Relaxed structures: Sc6MgCdC2

In Sc6MgCdC2, one Mg atom in 4 was replaced by Ga, In or Sn. All runs used one cell of 40 atoms, in which the atoms and the lattice relaxed.

Ga substituting for Mg in Sc6MgCdC2 (Fm-3m), 1 in 4, relaxed in PBEsol (VASP):
{"group": "Pm-3m", "cell": {"a": 9.053}, "sites": [["C", "8g", 0.2495, 0.2495, 0.2495], ["Cd", "1b", 0.5, 0.5, 0.5], ["Cd", "3d", 0, 0, 0.5], ["Ga", "1a", 0, 0, 0], ["Mg", "3c", 0, 0.5, 0.5], ["Sc", "12i", 0, 0.2443, 0.2443], ["Sc", "12j", 0.2469, 0.2469, 0.5]]}

In substituting for Mg in Sc6MgCdC2 (Fm-3m), 1 in 4, relaxed in PBEsol (VASP):
{"group": "Pm-3m", "cell": {"a": 9.073}, "sites": [["C", "8g", 0.2498, 0.2498, 0.2498], ["Cd", "1b", 0.5, 0.5, 0.5], ["Cd", "3d", 0, 0, 0.5], ["In", "1a", 0, 0, 0], ["Mg", "3c", 0, 0.5, 0.5], ["Sc", "12i", 0, 0.2466, 0.2466], ["Sc", "12j", 0.2477, 0.2477, 0.5]]}

Sn substituting for Mg in Sc6MgCdC2 (Fm-3m), 1 in 4, relaxed in PBEsol (VASP):
{"group": "Pm-3m", "cell": {"a": 9.066}, "sites": [["C", "8g", 0.2494, 0.2494, 0.2494], ["Cd", "1b", 0.5, 0.5, 0.5], ["Cd", "3d", 0, 0, 0.5], ["Mg", "3c", 0, 0.5, 0.5], ["Sc", "12i", 0, 0.2478, 0.2478], ["Sc", "12j", 0.2477, 0.2477, 0.5], ["Sn", "1a", 0, 0, 0]]}
